Relaxed structures: LiVF4

Films of LiVF4 with (110) faces were cut to different thicknesses. Each has the bulk's composition, and bare surfaces. Indices refer to the conventional cell of the ordered crystal (I41/a). On the tetragonal axes of the simpler crystal in which Li and V aren't told apart, (110) is of the type {100}. The in-plane lattice was held at the bulk's, and all atoms relaxed.

LiVF4 (I41/a), spin-polarized, relaxed in PBEsol (Quantum ESPRESSO):
{"group": "I4_1/a", "origin": 2, "cell": {"a": 4.841, "c": 9.707}, "sites": [["F", "16f", 0.2145, 0.4783, 0.2763], ["Li", "4b", 0, 0.25, 0.625], ["V", "4a", 0, 0.25, 0.125]]}

The (110) surface of LiVF4 (I41/a), 3.4 Å film, spin-polarized, relaxed in PBEsol (Quantum ESPRESSO):
12
Lattice="5.9385 0.001 0 -1.9927 5.5942 0 0 0 15.1163" pbc="T T F"
F 1.513 0.54 6.42
F 4.519 0.686 6.468
F 3.869 3.901 6.731
F 0.859 3.853 6.844
Li -0.737 2.714 6.91
V 2.958 0.042 7.552
V 3.957 5.553 7.564
Li 1.713 2.881 8.206
F 0.118 1.742 8.272
F 3.046 1.695 8.385
F 2.396 4.91 8.648
F -0.537 5.055 8.696

The (110) surface of LiVF4 (I41/a), 5.1 Å film, spin-polarized, relaxed in PBEsol (Quantum ESPRESSO):
18
Lattice="5.9385 0.001 0 -1.9927 5.5942 0 0 0 16.8304" pbc="T T F"
F 2.287 1.104 5.597
F 0.968 3.815 6.302
F 4.608 0.838 6.83
V 0.832 5.573 6.845
Li -0.763 2.935 6.851
F -1.104 4.981 7.024
V 5.683 0.181 8.415
F 2.341 0.934 8.411
F 0.186 2.155 8.367
Li 1.987 2.788 8.415
F 3.852 3.077 8.42
F 1.979 4.697 8.464
F -1.117 4.963 9.806
F 4.704 0.973 10.001
V -1.024 2.941 9.986
Li 0.925 5.328 9.979
F 0.678 3.402 10.529
F 3.673 3.07 11.234

The (110) surface of LiVF4 (I41/a), 6.9 Å film, spin-polarized, relaxed in PBEsol (Quantum ESPRESSO):
24
Lattice="5.9385 0.001 0 -1.9927 5.5942 0 0 0 18.5445" pbc="T T F"
F 0.946 3.791 6.411
F 2.569 1.743 6.573
F -0.952 5.259 6.711
F 4.806 0.774 6.833
Li -0.563 2.682 6.894
V 0.999 5.585 7.009
Li 2.021 2.769 8.051
F 4.383 3.513 8.312
F 2.246 4.666 8.303
V -1.915 5.553 8.387
F 0.266 1.937 8.515
F 2.118 0.339 8.694
F 2.825 2.459 9.851
F 4.676 0.861 10.03
V 4.864 2.839 10.158
F 0.703 3.726 10.242
F -1.433 4.879 10.233
Li 2.921 0.029 10.494
V 1.95 2.807 11.535
Li 5.506 0.116 11.65
F 0.136 2.024 11.711
F 3.901 3.133 11.834
F 2.374 1.056 11.972
F 2.004 4.601 12.133
